Relaxed structures from a DFT study of interstitial Mo in HfO2 (P21/c)

They can include metastable forms and reference structures, such as a clean host or a free molecule. Learned potentials proposed many of the starting structures, and made any amorphous part.

A periodic cell (Hf24MoO48, charge +2, atomic moments summing to 1.8 μB), relaxed in r2SCAN:
73
Lattice="5.9776 -5.1817 -5.2301 5.9776 5.1817 -5.2301 3.3847 0 10.4407" pbc="T T T"
O 8.505 0.907 -7.078
Hf 10.394 -0.233 -6.98
Hf 7.279 -2.821 -6.362
O 9.099 -1.791 -6.142
O 10.605 1.152 -5.309
O 11.371 -1.285 -5.156
O 6.45 -1.148 -5.158
Mo 8.522 0 -5.23
O 6.213 3.967 -5.164
O 8.074 -3.433 -4.449
O 7.952 1.794 -4.321
Hf 9.829 -2.473 -4.139
Hf 9.771 2.823 -4.102
Hf 11.948 0.184 -3.695
Hf 6.657 0.234 -3.485
O 8.545 -0.907 -3.383
O 5.348 -3.838 -2.756
O 10.373 1.331 -2.702
O 5.178 1.384 -2.643
O 5.894 3.797 -2.591
O 5.724 -1.342 -2.478
O 10.882 -1.343 -2.524
O 7.589 -4.339 -1.802
O 2.435 0.822 -1.788
O 12.693 0.87 -1.812
O 7.567 0.828 -1.735
Hf 14.413 -0.185 -1.56
Hf 4.137 -0.232 -1.484
Hf 9.34 -0.21 -1.507
Hf 6.451 -2.799 -1.077
Hf 6.435 2.385 -1.045
O 2.998 -1.748 -0.784
O 8.138 -1.75 -0.839
O 8.177 3.429 -0.825
O 4.86 1.217 -0.069
O 9.996 1.256 -0.107
O 5.331 -1.298 0.117
O 10.438 -1.255 0.085
O 7.079 -3.447 0.79
O 7.166 1.736 0.838
O 12.295 1.752 0.818
Hf 8.877 -2.393 1.066
Hf 8.884 2.818 1.077
Hf 0.957 0.235 1.481
Hf 6.021 0.187 1.537
Hf 11.093 0.211 1.485
O 12.867 -0.827 1.711
O 7.742 -0.868 1.79
O 2.659 -0.82 1.786
O 7.714 4.342 1.778
O 9.518 -3.838 2.474
O 4.446 1.32 2.516
O 9.552 1.344 2.502
O 4.939 -1.343 2.733
O 10.061 -1.33 2.678
O 10.011 3.863 2.692
O 6.742 0.841 3.429
Hf 3.348 -0.215 3.714
Hf 8.486 -0.182 3.672
Hf 5.579 -2.787 4.141
Hf 5.573 2.366 4.131
Hf 10.605 2.474 4.116
O 7.379 -1.733 4.419
O 7.291 3.447 4.368
O 9.126 -3.881 5.09
O 3.978 1.257 5.107
O 9.062 1.287 5.134
O 4.501 -1.255 5.331
O 6.279 1.754 6.033
Hf 8.002 -2.383 6.286
Hf 8.021 2.798 6.252
Hf 5.131 0.217 6.725
O 6.868 -0.841 7.01

A periodic cell (Hf24MoO48, charge +6), relaxed in HSE06:
73
Lattice="5.9776 -5.1817 -5.2301 5.9776 5.1817 -5.2301 3.3847 0 10.4407" pbc="T T T"
O 8.461 0.968 -6.999
Hf 10.097 -0.186 -6.698
Hf 7.232 2.415 -6.318
O 8.963 -1.694 -5.933
O 10.876 1.295 -5.312
O 6.239 -1.232 -5.152
O 11.351 -1.24 -5.099
O 6.222 3.972 -5.073
O 8.11 1.812 -4.451
O 8.055 -3.597 -4.4
Hf 9.875 -2.196 -4.087
Hf 9.905 2.6 -4.076
Hf 7.011 0.254 -3.799
Hf 12.1 0.193 -3.667
Hf 6.539 -4.997 -3.553
O 8.647 -0.844 -3.402
O 5.401 1.329 -2.802
O 5.186 -3.822 -2.658
O 10.475 1.225 -2.69
O 5.954 -1.432 -2.618
O 10.921 -1.458 -2.452
O 5.731 3.846 -2.452
O 7.6 -4.341 -1.861
Hf 4.557 -0.255 -1.946
O 7.619 0.856 -1.836
O 12.794 0.881 -1.813
Hf 9.342 -0.22 -1.468
Hf 14.487 -0.192 -1.519
O 2.549 0.795 -1.447
Hf 6.527 -2.861 -1.072
Hf 6.537 2.408 -1.111
O 8.181 3.47 -0.868
O 8.15 -1.705 -0.762
O 3.015 -1.377 -0.647
O 4.693 1.245 -0.269
O 9.966 1.264 -0.098
O 10.483 -1.245 0.147
O 5.213 -1.125 0.117
Mo 3.187 0.242 0.308
O 7.221 -3.478 0.796
O 7.107 1.734 0.761
O 12.291 1.716 0.782
Hf 8.937 -2.374 1.094
Hf 8.908 2.778 1.085
Hf 11.109 0.249 1.539
Hf 6.137 0.164 1.563
O 2.561 -0.819 1.694
O 7.751 -0.899 1.849
O 7.78 4.284 1.842
O 12.831 -0.84 1.859
O 4.194 1.047 2.051
O 9.667 -3.84 2.509
O 9.51 1.364 2.514
O 4.85 -1.405 2.724
O 10.022 -1.288 2.726
O 10.09 3.875 2.729
O 6.618 0.872 3.425
Hf 3.396 -0.209 3.736
Hf 8.45 -0.174 3.724
Hf 5.585 -2.835 4.146
Hf 10.619 -2.674 4.091
Hf 5.662 2.458 4.284
O 7.275 -1.694 4.417
O 7.34 3.482 4.484
O 4.039 1.264 5.049
O 9.139 -3.882 5.148
O 9.147 1.3 5.097
O 4.47 -1.252 5.341
Hf 8.02 -2.423 6.211
O 6.318 1.716 6.172
Hf 8.016 2.829 6.338
Hf 5.087 0.155 6.704
O 6.844 -0.902 7.025

A periodic cell (Hf24MoO48, charge +5, net moment 1 μB), relaxed in HSE06:
73
Lattice="5.9776 -5.1817 -5.2301 5.9776 5.1817 -5.2301 3.3847 0 10.4407" pbc="T T T"
Hf 10.491 -0.205 -6.874
O 8.536 0.861 -6.93
O 9.017 -1.626 -6.009
Mo 7.841 -0.245 -5.536
O 10.858 1.202 -5.373
O 11.321 -1.306 -5.146
O 6.2 3.845 -5.121
O 6.345 -1.345 -4.981
O 8.104 1.444 -4.562
O 8.106 -3.529 -4.498
Hf 9.816 -2.494 -4.101
Hf 9.817 2.751 -4.144
O 8.518 -0.816 -3.719
Hf 11.953 0.18 -3.715
Hf 6.622 0.216 -3.319
O 5.353 -3.866 -2.758
O 10.373 1.292 -2.735
O 5.186 1.402 -2.622
O 10.801 -1.359 -2.513
O 5.889 3.812 -2.54
O 5.71 -1.345 -2.422
O 7.625 -4.357 -1.857
O 2.474 0.843 -1.829
O 7.626 0.87 -1.76
O 12.682 0.871 -1.844
Hf 14.346 -0.223 -1.561
Hf 9.384 -0.179 -1.488
Hf 4.123 -0.249 -1.438
Hf 6.46 -2.844 -1.114
Hf 6.455 2.401 -0.992
O 8.173 -1.748 -0.939
O 2.994 -1.763 -0.769
O 8.165 3.445 -0.787
O 4.856 1.227 -0.066
O 10.002 1.23 -0.116
O 5.343 -1.309 0.126
O 10.448 -1.281 0.176
O 7.149 -3.499 0.745
O 7.192 1.69 0.823
O 12.285 1.69 0.842
Hf 8.828 -2.473 0.948
Hf 8.892 2.815 1.084
Hf 0.982 0.159 1.493
Hf 6.019 0.164 1.504
Hf 11.093 0.204 1.498
O 2.624 -0.985 1.8
O 7.854 -0.892 1.794
O 12.858 -0.868 1.847
O 7.673 4.289 1.807
O 9.545 -3.742 2.455
O 4.455 1.277 2.5
O 9.621 1.39 2.498
O 4.963 -1.378 2.712
O 9.993 3.938 2.694
O 10.287 -1.072 3.149
O 6.733 0.872 3.385
Hf 3.369 -0.267 3.686
Hf 8.346 -0.209 3.663
Hf 10.601 -2.999 4.099
Hf 5.565 -2.804 4.138
Hf 5.547 2.352 4.129
Hf 10.597 2.547 4.078
O 7.347 -1.76 4.45
O 7.27 3.444 4.426
O 9.111 -3.989 5.093
O 9.307 1.056 5.1
O 4.002 1.225 5.084
O 4.51 -1.284 5.327
O 6.34 1.68 5.983
Hf 7.964 -2.419 6.327
Hf 7.963 2.835 6.31
Hf 5.144 0.198 6.701
O 6.863 -0.882 7.05

A periodic cell (Hf24MoO48, charge +4, net moment 2 μB), relaxed in HSE06:
73
Lattice="5.9776 -5.1817 -5.2301 5.9776 5.1817 -5.2301 3.3847 0 10.4407" pbc="T T T"
O 8.583 0.907 -7.007
Hf 10.424 -0.206 -6.834
Hf 7.237 -2.989 -6.32
O 9.02 -1.699 -6.068
Mo 7.809 -0.219 -5.598
O 10.875 1.221 -5.364
O 11.319 -1.294 -5.131
O 6.205 3.835 -5.112
O 6.313 -1.401 -4.952
O 8.106 -3.554 -4.486
O 8.117 1.488 -4.541
Hf 9.788 -2.464 -4.12
Hf 9.799 2.751 -4.141
O 8.505 -0.827 -3.69
Hf 11.958 0.186 -3.714
Hf 6.649 0.198 -3.344
O 5.352 -3.868 -2.746
O 10.384 1.297 -2.731
O 5.198 1.394 -2.636
O 10.81 -1.355 -2.513
O 5.861 3.821 -2.52
O 5.712 -1.342 -2.406
O 7.63 -4.349 -1.847
O 2.47 0.825 -1.827
O 7.619 0.869 -1.753
O 12.69 0.866 -1.841
Hf 14.358 -0.227 -1.556
Hf 9.374 -0.185 -1.503
Hf 4.137 -0.24 -1.442
Hf 6.456 -2.845 -1.107
Hf 6.443 2.403 -1.003
O 8.174 -1.746 -0.923
O 3.002 -1.743 -0.766
O 8.159 3.447 -0.786
O 4.857 1.234 -0.073
O 9.991 1.228 -0.123
O 5.346 -1.3 0.136
O 10.454 -1.28 0.167
O 7.165 -3.497 0.755
O 7.186 1.697 0.826
O 12.288 1.692 0.81
Hf 8.84 -2.463 0.963
Hf 8.889 2.812 1.085
Hf 0.958 0.156 1.511
Hf 6.011 0.174 1.507
Hf 11.103 0.218 1.49
O 2.613 -0.983 1.816
O 7.844 -0.89 1.797
O 12.861 -0.861 1.816
O 7.681 4.293 1.805
O 9.551 -3.743 2.464
O 4.451 1.291 2.494
O 9.616 1.39 2.496
O 4.958 -1.368 2.72
O 9.998 3.932 2.699
O 10.278 -1.086 3.116
O 6.735 0.866 3.393
Hf 3.366 -0.263 3.687
Hf 8.35 -0.227 3.674
Hf 5.563 -2.808 4.135
Hf 5.548 2.354 4.126
Hf 10.619 2.535 4.086
O 7.334 -1.765 4.441
O 7.28 3.433 4.418
O 9.111 -4.013 5.101
O 9.323 1.047 5.088
O 4.007 1.228 5.087
O 4.504 -1.285 5.331
O 6.341 1.68 5.986
Hf 7.987 -2.422 6.33
Hf 7.967 2.836 6.319
Hf 5.149 0.196 6.709
O 6.867 -0.887 7.045

A periodic cell (Hf24MoO48, charge +3, net moment 1 μB), relaxed in HSE06:
73
Lattice="5.9776 -5.1817 -5.2301 5.9776 5.1817 -5.2301 3.3847 0 10.4407" pbc="T T T"
O 8.604 0.973 -7.044
Hf 10.374 -0.216 -6.831
Hf 7.258 -2.973 -6.309
Hf 7.262 2.497 -6.346
O 9.05 -1.748 -6.07
Mo 7.802 -0.203 -5.598
O 10.871 1.223 -5.366
O 11.326 -1.291 -5.123
O 6.205 3.838 -5.11
O 6.274 -1.409 -4.983
O 8.093 -3.548 -4.466
O 8.111 1.541 -4.517
Hf 9.782 -2.452 -4.127
Hf 9.792 2.761 -4.146
O 8.509 -0.83 -3.667
Hf 11.959 0.186 -3.715
Hf 6.676 0.197 -3.414
O 5.349 -3.876 -2.748
O 10.387 1.298 -2.734
O 5.197 1.393 -2.638
O 10.816 -1.354 -2.51
O 5.85 3.823 -2.515
O 5.714 -1.352 -2.42
O 7.629 -4.35 -1.839
O 2.473 0.818 -1.824
O 12.697 0.862 -1.843
O 7.608 0.861 -1.747
Hf 4.161 -0.234 -1.456
Hf 9.355 -0.186 -1.514
Hf 14.372 -0.235 -1.549
Hf 6.447 -2.846 -1.113
Hf 6.436 2.392 -1.016
O 8.175 -1.756 -0.916
O 3.004 -1.706 -0.752
O 8.157 3.442 -0.788
O 4.862 1.229 -0.067
O 9.985 1.226 -0.125
O 5.36 -1.297 0.135
O 10.451 -1.28 0.167
O 7.166 -3.496 0.758
O 7.182 1.7 0.83
O 12.292 1.686 0.789
Hf 8.843 -2.459 0.97
Hf 8.889 2.808 1.086
Hf 0.943 0.152 1.514
Hf 6.015 0.176 1.515
Hf 11.108 0.223 1.497
O 2.612 -0.972 1.826
O 7.844 -0.892 1.804
O 12.856 -0.869 1.807
O 7.688 4.296 1.802
O 9.557 -3.744 2.469
O 4.453 1.294 2.497
O 9.599 1.38 2.494
O 4.955 -1.366 2.72
O 10.001 3.916 2.703
O 10.287 -1.091 3.099
O 6.741 0.861 3.401
Hf 3.362 -0.263 3.69
Hf 8.373 -0.232 3.689
Hf 5.564 -2.815 4.133
Hf 5.551 2.353 4.129
O 7.316 -1.76 4.437
O 7.28 3.431 4.416
O 9.113 -4.019 5.1
O 9.287 1.073 5.109
O 4.005 1.225 5.091
O 4.5 -1.287 5.333
O 6.336 1.68 5.991
Hf 7.995 -2.421 6.327
Hf 7.983 2.82 6.32
Hf 5.149 0.192 6.719
O 6.858 -0.896 7.043

A periodic cell (Hf24MoO48, charge +2, net moment 2 μB), relaxed in HSE06:
73
Lattice="5.9776 -5.1817 -5.2301 5.9776 5.1817 -5.2301 3.3847 0 10.4407" pbc="T T T"
O 8.431 0.822 -7.022
Hf 10.132 -0.234 -6.714
Hf 7.301 2.366 -6.364
Hf 7.244 -2.714 -6.328
O 8.996 -1.753 -6.016
O 10.856 1.216 -5.3
O 6.231 -1.219 -5.17
O 6.468 4.039 -5.158
O 11.323 -1.303 -5.116
O 8.091 1.752 -4.454
O 7.967 -3.402 -4.327
Hf 9.786 -2.369 -4.106
Hf 9.844 2.713 -4.142
Hf 6.956 0.231 -3.756
Hf 12.017 0.182 -3.697
Hf 6.671 -4.948 -3.484
O 8.656 -0.824 -3.448
O 5.37 1.343 -2.759
O 10.442 1.32 -2.718
O 5.194 -3.796 -2.64
O 5.914 -1.386 -2.599
O 10.931 -1.345 -2.503
O 5.74 3.837 -2.48
Hf 4.437 -0.235 -1.753
O 7.605 0.84 -1.808
O 12.739 0.84 -1.806
O 2.55 0.898 -1.844
O 7.584 -4.356 -1.737
Hf 14.484 -0.182 -1.56
Hf 9.344 -0.215 -1.521
Hf 6.469 2.381 -1.079
Hf 6.454 -2.797 -1.047
O 3.143 -1.783 -0.913
O 8.196 -1.754 -0.827
O 8.157 3.429 -0.844
O 4.636 1.138 -0.078
O 9.977 1.256 -0.125
Mo 2.569 0 -0.007
O 5.408 -1.286 0.068
O 10.495 -1.258 0.096
O 7.183 -3.448 0.835
O 7.096 1.733 0.786
O 12.276 1.752 0.798
Hf 8.902 -2.368 1.074
Hf 8.896 2.786 1.063
Hf 5.987 0.18 1.531
Hf 11.129 0.214 1.491
O 2.582 -0.899 1.832
O 7.733 -0.841 1.776
O 12.867 -0.842 1.779
O 7.761 4.312 1.787
O 9.575 -3.839 2.501
O 4.417 1.328 2.528
O 9.541 1.343 2.473
O 4.919 -1.344 2.7
O 10.03 -1.321 2.688
O 10.077 3.852 2.674
O 6.734 0.867 3.413
Hf 3.379 -0.209 3.716
Hf 8.455 -0.184 3.667
Hf 5.592 -2.816 4.127
Hf 5.599 2.394 4.138
O 7.311 -1.735 4.366
O 7.397 3.448 4.414
O 9.087 -3.899 5.133
O 4.039 1.254 5.121
O 9.149 1.3 5.087
O 4.477 -1.255 5.31
O 6.34 1.75 6.044
Hf 8.041 -2.387 6.248
Hf 8.029 2.801 6.279
Hf 5.138 0.209 6.715
O 6.911 -0.828 6.939

A periodic cell (Hf24MoO48, charge +1, net moment 1 μB), relaxed in HSE06:
73
Lattice="5.9776 -5.1817 -5.2301 5.9776 5.1817 -5.2301 3.3847 0 10.4407" pbc="T T T"
O 8.535 0.938 -7.125
Hf 10.274 -0.197 -6.944
Hf 7.306 -2.798 -6.323
Hf 7.311 2.356 -6.346
O 8.923 -1.522 -5.909
O 10.863 1.347 -5.484
O 6.175 -1.291 -5.107
O 11.231 -1.191 -5.11
O 6.234 3.897 -5.138
O 8.097 -3.58 -4.532
Mo 9.514 0.09 -4.493
O 8.065 1.671 -4.377
Hf 9.773 -2.532 -4.132
Hf 6.796 0.142 -3.667
Hf 12.101 0.204 -3.695
O 8.381 -1.174 -3.253
O 10.377 1.285 -2.874
O 5.355 -3.871 -2.824
O 5.286 1.308 -2.737
O 5.832 3.796 -2.553
O 5.727 -1.354 -2.489
O 10.871 -1.368 -2.492
O 7.646 -4.284 -1.862
O 2.542 0.953 -1.873
O 7.617 0.851 -1.826
O 12.733 0.854 -1.828
Hf 9.321 -0.284 -1.499
Hf 4.194 -0.21 -1.537
Hf 14.479 -0.24 -1.534
Hf 6.476 -2.803 -1.124
Hf 6.463 2.346 -1.114
O 2.999 -1.671 -0.767
O 8.134 3.476 -0.796
O 8.134 -1.694 -0.724
O 9.986 1.234 -0.163
O 4.881 1.273 -0.135
O 10.47 -1.283 0.108
O 5.364 -1.213 0.101
O 12.296 1.68 0.746
O 7.207 -3.478 0.768
O 7.191 1.71 0.775
Hf 8.92 -2.396 1.097
Hf 3.825 -2.274 1.067
Hf 8.924 2.779 1.064
Hf 0.92 0.188 1.475
Hf 6.06 0.201 1.521
Hf 11.112 0.199 1.492
O 2.616 -0.885 1.834
O 7.733 -0.905 1.826
O 12.809 -0.948 1.76
O 7.762 4.259 1.819
O 9.558 -3.872 2.482
O 4.477 1.269 2.514
O 9.559 1.31 2.469
O 4.931 -1.364 2.717
O 10.046 -1.337 2.718
O 10.063 3.825 2.712
O 6.787 0.872 3.391
Hf 3.359 -0.227 3.707
Hf 8.473 -0.233 3.692
Hf 5.587 -2.82 4.119
Hf 5.592 2.352 4.125
O 7.269 -1.726 4.408
O 7.304 3.448 4.399
O 9.135 -3.934 5.061
O 4.01 1.245 5.105
O 9.151 1.235 5.085
O 4.494 -1.281 5.321
O 6.346 1.668 5.974
Hf 8.007 -2.394 6.284
Hf 8.05 2.76 6.26
Hf 5.146 0.209 6.727
O 6.833 -0.907 7.035

A periodic cell (Hf24MoO48), relaxed in HSE06:
73
Lattice="5.9776 -5.1817 -5.2301 5.9776 5.1817 -5.2301 3.3847 0 10.4407" pbc="T T T"
O 8.519 0.971 -7.187
Hf 10.234 -0.166 -6.927
Hf 7.312 -2.797 -6.318
Hf 7.313 2.355 -6.344
O 8.914 -1.518 -5.919
O 10.848 1.367 -5.494
O 6.173 -1.295 -5.113
O 11.23 -1.193 -5.117
O 6.24 3.907 -5.132
O 8.108 -3.575 -4.531
Mo 9.5 0.108 -4.48
O 8.042 1.718 -4.389
Hf 9.794 -2.498 -4.113
Hf 6.835 0.136 -3.67
Hf 12.052 0.171 -3.663
O 8.361 -1.223 -3.245
O 5.356 -3.862 -2.828
O 10.395 1.341 -2.843
O 5.294 1.313 -2.731
O 5.722 -1.353 -2.488
O 5.818 3.812 -2.543
O 10.978 -1.429 -2.439
O 7.645 -4.285 -1.857
O 2.54 0.945 -1.867
O 7.624 0.846 -1.825
O 12.734 0.84 -1.806
Hf 9.354 -0.297 -1.588
Hf 4.204 -0.207 -1.539
Hf 14.475 -0.244 -1.535
Hf 6.478 -2.8 -1.116
Hf 6.457 2.348 -1.122
O 3.001 -1.664 -0.776
O 8.137 3.468 -0.805
O 8.142 -1.697 -0.73
O 9.984 1.224 -0.173
O 4.879 1.277 -0.135
O 10.471 -1.298 0.1
O 5.366 -1.206 0.1
O 12.296 1.683 0.73
O 7.185 -3.491 0.78
O 7.182 1.715 0.774
Hf 8.902 -2.395 1.085
Hf 3.821 -2.28 1.064
Hf 8.917 2.774 1.059
Hf 0.921 0.199 1.478
Hf 6.051 0.204 1.522
Hf 11.098 0.199 1.461
O 2.615 -0.879 1.835
O 7.725 -0.905 1.823
O 12.804 -0.94 1.751
O 7.764 4.252 1.82
O 9.556 -3.871 2.484
O 4.471 1.265 2.522
O 9.541 1.306 2.458
O 4.935 -1.341 2.717
O 10.044 -1.338 2.71
O 10.065 3.824 2.713
O 6.79 0.86 3.393
Hf 3.358 -0.227 3.704
Hf 8.48 -0.237 3.69
Hf 5.578 -2.825 4.108
Hf 5.606 2.327 4.153
O 7.269 -1.728 4.4
O 7.327 3.428 4.412
O 9.137 -3.933 5.061
O 4.011 1.23 5.118
O 9.15 1.231 5.079
O 4.493 -1.287 5.321
O 6.358 1.66 6.006
Hf 8.005 -2.391 6.28
Hf 8.062 2.769 6.278
Hf 5.139 0.204 6.737
O 6.83 -0.909 7.033

A periodic cell (Hf24MoO48, charge +4), relaxed in HSE06:
73
Lattice="5.9776 -5.1817 -5.2301 5.9776 5.1817 -5.2301 3.3847 0 10.4407" pbc="T T T"
O 8.555 0.917 -6.966
Hf 10.453 -0.218 -6.863
Hf 7.238 -2.989 -6.334
O 9.034 -1.664 -6
Mo 7.819 -0.231 -5.541
O 10.856 1.205 -5.374
O 11.33 -1.304 -5.141
O 6.202 3.845 -5.119
O 6.299 -1.37 -5.007
O 8.098 -3.532 -4.483
O 8.1 1.511 -4.548
Hf 9.804 2.758 -4.153
Hf 9.807 -2.475 -4.107
O 8.516 -0.821 -3.681
Hf 11.953 0.182 -3.715
Hf 6.662 0.207 -3.378
O 5.345 -3.879 -2.757
O 10.375 1.295 -2.736
O 5.193 1.402 -2.627
O 10.808 -1.355 -2.511
O 5.878 3.817 -2.532
O 5.711 -1.358 -2.432
O 7.621 -4.357 -1.85
O 2.485 0.843 -1.833
O 12.688 0.867 -1.843
O 7.621 0.86 -1.742
Hf 14.357 -0.23 -1.554
Hf 4.158 -0.234 -1.459
Hf 9.368 -0.178 -1.493
Hf 6.451 -2.842 -1.119
Hf 6.451 2.384 -1.009
O 8.177 -1.761 -0.93
O 2.999 -1.716 -0.766
O 8.164 3.44 -0.788
O 4.859 1.228 -0.062
O 9.997 1.229 -0.116
O 5.353 -1.305 0.126
O 10.448 -1.284 0.179
O 7.148 -3.497 0.749
O 7.187 1.695 0.829
O 12.288 1.685 0.823
Hf 8.83 -2.47 0.956
Hf 8.891 2.811 1.085
Hf 0.968 0.156 1.497
Hf 6.016 0.168 1.51
Hf 11.103 0.206 1.506
O 2.622 -0.976 1.81
O 7.847 -0.894 1.796
O 12.86 -0.879 1.836
O 7.681 4.295 1.804
O 9.551 -3.743 2.46
O 4.452 1.281 2.504
O 9.61 1.384 2.499
O 4.958 -1.373 2.715
O 9.996 3.931 2.696
O 10.286 -1.082 3.127
O 6.735 0.866 3.391
Hf 3.365 -0.266 3.688
Hf 8.358 -0.216 3.671
Hf 5.563 -2.809 4.134
Hf 5.548 2.352 4.131
Hf 10.626 2.526 4.082
O 7.328 -1.757 4.445
O 7.274 3.438 4.421
O 9.116 -3.997 5.091
O 9.279 1.069 5.116
O 4.002 1.224 5.089
O 4.505 -1.286 5.329
O 6.337 1.678 5.984
Hf 7.975 -2.418 6.328
Hf 7.982 2.813 6.314
Hf 5.145 0.195 6.708
O 6.857 -0.89 7.043

A periodic cell (Hf24MoO48, charge +2), relaxed in HSE06:
73
Lattice="5.9776 -5.1817 -5.2301 5.9776 5.1817 -5.2301 3.3847 0 10.4407" pbc="T T T"
O 8.551 0.94 -7.149
Hf 10.251 -0.202 -6.922
Hf 7.322 2.34 -6.36
Hf 7.291 -2.798 -6.322
O 8.922 -1.488 -5.835
O 10.866 1.305 -5.42
O 6.165 -1.288 -5.113
O 11.268 -1.189 -5.149
O 6.228 3.877 -5.131
O 8.081 -3.614 -4.543
O 8.207 1.463 -4.462
Mo 9.66 -0.023 -4.307
Hf 9.747 -2.602 -4.16
Hf 6.732 0.147 -3.671
Hf 12.192 0.241 -3.699
O 8.313 -1.152 -3.25
O 5.335 -3.875 -2.797
O 10.422 1.338 -2.84
O 10.717 -1.222 -2.699
O 5.261 1.311 -2.742
O 5.806 3.805 -2.556
O 5.715 -1.349 -2.488
O 7.653 -4.268 -1.875
O 7.607 0.915 -1.87
O 2.551 0.978 -1.885
O 12.771 0.874 -1.839
Hf 4.174 -0.219 -1.536
Hf 9.256 -0.242 -1.487
Hf 6.473 -2.799 -1.123
Hf 6.451 2.378 -1.099
O 8.124 3.497 -0.777
O 2.986 -1.675 -0.743
O 8.106 -1.661 -0.712
O 9.976 1.241 -0.153
O 4.88 1.258 -0.13
O 10.484 -1.279 0.049
O 5.358 -1.231 0.107
O 7.249 -3.458 0.74
O 12.3 1.664 0.728
O 7.198 1.702 0.765
Hf 8.947 -2.383 1.086
Hf 3.84 -2.272 1.079
Hf 8.935 2.767 1.064
Hf 0.895 0.172 1.493
Hf 6.076 0.196 1.527
Hf 11.115 0.197 1.482
O 12.789 -0.975 1.793
O 7.743 -0.907 1.832
O 7.782 4.245 1.836
O 2.584 -0.933 1.852
O 9.561 -3.87 2.487
O 4.495 1.298 2.53
O 9.57 1.304 2.477
O 4.93 -1.333 2.718
O 10.059 -1.338 2.707
O 10.079 3.818 2.718
O 6.804 0.893 3.382
Hf 3.353 -0.23 3.713
Hf 8.472 -0.235 3.69
Hf 8.521 4.938 3.707
Hf 5.586 -2.818 4.112
Hf 5.591 2.352 4.128
O 7.261 -1.716 4.412
O 7.271 3.478 4.401
O 9.134 -3.936 5.073
O 9.172 1.246 5.101
O 4.008 1.251 5.102
O 4.493 -1.282 5.32
O 6.341 1.653 5.927
Hf 7.993 -2.403 6.282
Hf 8.031 2.766 6.258
Hf 5.139 0.203 6.725
O 6.821 -0.916 7.044

A periodic cell (Hf24MoO48, charge +6), relaxed in DD-RSH-CAM:
73
Lattice="5.9776 -5.1817 -5.2301 5.9776 5.1817 -5.2301 3.3847 0 10.4407" pbc="T T T"
O 8.466 0.976 -7.013
Hf 10.095 -0.182 -6.7
Hf 7.234 2.414 -6.319
O 8.954 -1.678 -5.916
O 10.885 1.302 -5.313
O 6.229 -1.236 -5.149
O 11.342 -1.24 -5.095
O 6.209 3.966 -5.071
O 8.121 1.799 -4.468
O 8.059 -3.607 -4.408
Hf 9.872 -2.195 -4.087
Hf 9.904 2.603 -4.076
Hf 7.017 0.252 -3.801
Hf 12.108 0.19 -3.668
Hf 6.543 -5.004 -3.555
O 8.642 -0.851 -3.387
O 5.409 1.323 -2.805
O 5.198 -3.831 -2.66
O 10.487 1.225 -2.696
O 5.937 -1.427 -2.613
O 5.726 3.847 -2.452
O 10.908 -1.456 -2.449
O 7.603 -4.335 -1.871
Hf 4.546 -0.246 -1.941
O 7.629 0.873 -1.854
O 12.803 0.894 -1.83
Hf 9.337 -0.214 -1.467
Hf 14.484 -0.19 -1.519
O 2.557 0.807 -1.443
Hf 6.533 -2.86 -1.075
Hf 6.542 2.413 -1.113
O 8.174 3.48 -0.858
O 8.143 -1.693 -0.749
O 3.009 -1.362 -0.639
O 4.697 1.244 -0.273
O 9.976 1.265 -0.101
O 10.472 -1.249 0.15
O 5.204 -1.126 0.129
Mo 3.201 0.247 0.306
O 7.11 1.721 0.744
O 7.233 -3.494 0.779
O 12.298 1.7 0.767
Hf 8.931 -2.374 1.095
Hf 8.902 2.77 1.085
Hf 11.111 0.244 1.539
Hf 6.135 0.161 1.561
O 2.565 -0.815 1.693
O 7.741 -0.909 1.864
O 12.821 -0.855 1.876
O 7.774 4.269 1.856
O 4.199 1.044 2.043
O 9.68 -3.841 2.506
O 9.518 1.361 2.511
O 4.841 -1.406 2.733
O 10.011 -1.288 2.729
O 10.079 3.876 2.732
O 6.623 0.886 3.411
Hf 3.392 -0.207 3.732
Hf 8.447 -0.173 3.726
Hf 5.59 -2.834 4.147
Hf 10.622 -2.67 4.09
Hf 5.664 2.464 4.286
O 7.269 -1.683 4.434
O 7.331 3.496 4.502
O 4.049 1.263 5.043
O 9.148 -3.88 5.148
O 9.158 1.301 5.093
O 4.456 -1.253 5.348
Hf 8.016 -2.43 6.212
O 6.325 1.704 6.157
Hf 8.013 2.826 6.342
Hf 5.089 0.149 6.702
O 6.84 -0.91 7.036
